Relaxed structures: Ge7Si3

One point defect at a time was put into Ge7Si3: Si vacancy (site 3 of 3); Ge vacancy (site 2 of 7); Ge vacancy (site 6 of 7). The perfect cell has 30 atoms. Its lattice was held, and the atoms relaxed.

Ge7Si3 (P1), relaxed in PBE (GPAW):
30
Lattice="-6.0106 3.4702 0.0037 -6.0129 -3.4743 0.0018 1.9968 1.1625 16.3806" pbc="T T T"
Ge -8.017 -0.002 2.4
Ge -4.009 -0.001 2.399
Ge -0.001 0.001 2.397
Ge -6.013 -1.159 3.259
Ge -2.005 -1.157 3.257
Ge -4.008 2.314 3.259
Ge -6.016 -1.158 5.752
Ge -2.008 -1.157 5.751
Ge -4.011 2.315 5.752
Si -4.012 -2.315 6.545
Si -6.015 1.157 6.547
Si -2.007 1.158 6.545
Ge -4.013 -2.313 8.971
Ge -6.015 1.158 8.973
Ge -2.008 1.16 8.971
Ge -8.019 0 9.834
Ge -4.011 0.001 9.832
Ge -0.003 0.003 9.83
Ge -8.022 0.001 12.319
Ge -4.014 0.002 12.317
Ge -0.006 0.004 12.315
Ge -6.018 -1.156 13.178
Ge -2.01 -1.155 13.176
Ge -4.013 2.317 13.178
Si -6.02 -1.155 15.611
Si -2.012 -1.154 15.61
Si -4.015 2.318 15.611
Si -4.016 -2.312 16.346
Si -6.018 1.16 16.348
Si -2.01 1.161 16.346

A neutral Si vacancy (site 3 of 3) in Ge7Si3 (P1), 30-atom cell, relaxed in PBE (GPAW):
29
Lattice="-6.0106 3.4702 0.0037 -6.0129 -3.4743 0.0018 1.9968 1.1625 16.3806" pbc="T T T"
Si -7.975 -0.027 0.003
Ge -5.921 3.441 2.446
Ge -7.914 -0.063 2.475
Ge -3.937 -0.071 2.457
Ge -7.934 2.258 3.328
Ge -3.925 2.269 3.318
Ge -5.892 -1.234 3.441
Ge -8.111 2.127 5.828
Ge -3.895 2.488 5.82
Ge -5.802 -1.283 6.038
Si -2.002 1.078 6.541
Si -5.943 1.191 6.544
Ge -4.201 -2.199 8.516
Ge -6.097 1.243 8.964
Ge -2.124 1.193 8.961
Ge -8.215 0.118 9.651
Ge -4.133 -0.014 9.787
Ge -0.054 0.118 9.777
Ge -8.086 0.044 12.201
Ge -4.047 0.001 12.293
Ge -0.023 0.038 12.28
Ge -6.083 -1.118 13.144
Ge -2.038 -1.143 13.162
Ge -4.039 2.343 13.151
Si -6.016 -1.161 15.613
Si -7.995 2.3 15.635
Si -3.993 2.305 15.617
Si -1.996 1.145 16.373
Si -10.012 1.151 16.361

A neutral Ge vacancy (site 2 of 7) in Ge7Si3 (P1), 30-atom cell, spin-polarized, relaxed in PBE (GPAW):
29
Lattice="-6.0106 3.4702 0.0037 -6.0129 -3.4743 0.0018 1.9968 1.1625 16.3806" pbc="T T T"
Ge -7.998 0.009 2.384
Ge -4.002 -0.005 2.374
Ge -0.003 0.01 2.372
Ge -4.005 2.316 3.239
Ge -6.002 -1.158 3.264
Ge -1.999 -1.149 3.261
Ge -6.022 -1.168 5.79
Ge -2.018 -1.16 5.788
Ge -4.031 2.302 5.771
Si -10.018 1.132 6.585
Si -6.044 1.138 6.6
Si -2.024 1.171 6.58
Ge -10.004 1.108 9.044
Ge -2.038 1.197 9.038
Ge -6.094 1.111 9.068
Ge -4.034 -0.022 9.844
Ge -0.034 -0.009 9.843
Ge -8.064 -0.03 10.148
Ge -3.992 -0.017 12.337
Ge -0.014 0.034 12.335
Ge -3.742 2.475 13.018
Ge -6.279 -0.955 13.071
Ge -7.979 1.993 13.077
Si -6.016 -1.125 15.549
Si -3.964 2.349 15.519
Si -7.996 2.308 15.553
Si -3.996 -2.297 16.289
Si -5.986 1.18 16.297
Si -1.989 1.174 16.289

A neutral Ge vacancy (site 6 of 7) in Ge7Si3 (P1), 30-atom cell, spin-polarized, relaxed in PBE (GPAW):
29
Lattice="-6.0106 3.4702 0.0037 -6.0129 -3.4743 0.0018 1.9968 1.1625 16.3806" pbc="T T T"
Si -8.015 -0.031 0.021
Si -4.053 -0.029 0.046
Si -0.022 0.011 0.015
Ge -7.75 -0.202 2.495
Ge -4.279 -0.157 2.536
Ge -0.041 0.323 2.487
Ge -8.009 2.285 3.227
Ge -4.026 2.333 3.225
Ge -5.982 -1.135 5.559
Ge -7.994 2.324 5.73
Ge -3.992 2.334 5.728
Si -4.014 -2.283 6.481
Si -5.99 1.142 6.485
Si -1.958 1.189 6.462
Ge -4.016 -2.29 8.936
Ge -5.998 1.146 8.94
Ge -1.981 1.176 8.924
Ge -8.011 0.009 9.8
Ge -3.993 0.012 9.821
Ge -6.003 3.477 9.801
Ge -8.031 0 12.313
Ge -4.018 0 12.338
Ge -6.022 3.466 12.313
Ge -6.037 -1.167 13.193
Ge -8.018 2.306 13.2
Ge -4.019 2.323 13.197
Si -6.048 -1.173 15.655
Si -8.038 2.303 15.663
Si -4.033 2.307 15.66
